Relaxed structures: InZrN2

The In and Zr atoms of InZrN2 were arranged in different patterns on the sites that they share. All patterns used one cell of 16 atoms with 8 of these sites, and the atoms and the lattice relaxed.

InZrN2 (Imma), relaxed in PBEsol (VASP):
{"group": "Imma", "cell": {"a": 6.479, "b": 9.219, "c": 6.632}, "sites": [["In", "4a", 0, 0, 0], ["In", "4d", 0.25, 0.25, 0.75], ["N", "4e", 0, 0.25, 0.0019], ["N", "4e", 0, 0.25, 0.4972], ["N", "8g", 0.25, 0.0008, 0.25], ["Zr", "4b", 0, 0, 0.5], ["Zr", "4c", 0.25, 0.25, 0.25]]}

InZrN2 (R-3m), relaxed in r2SCAN (VASP):
{"group": "R-3m", "cell": {"a": 3.24, "c": 16.637}, "sites": [["In", "3a", 0, 0, 0], ["N", "6c", 0, 0, 0.2482], ["Zr", "3b", 0, 0, 0.5]]}

InZrN2 (R-3m), relaxed in PBEsol (VASP):
{"group": "R-3m", "cell": {"a": 3.223, "c": 16.63}, "sites": [["In", "3a", 0, 0, 0], ["N", "6c", 0, 0, 0.2467], ["Zr", "3b", 0, 0, 0.5]]}

InZrN2 (Fd-3m), relaxed in PBEsol (VASP):
{"group": "Fd-3m", "origin": 2, "cell": {"a": 9.243}, "sites": [["In", "16c", 0, 0, 0], ["N", "32e", 0.0014, 0.0014, 0.7486], ["Zr", "16d", 0, 0, 0.5]]}
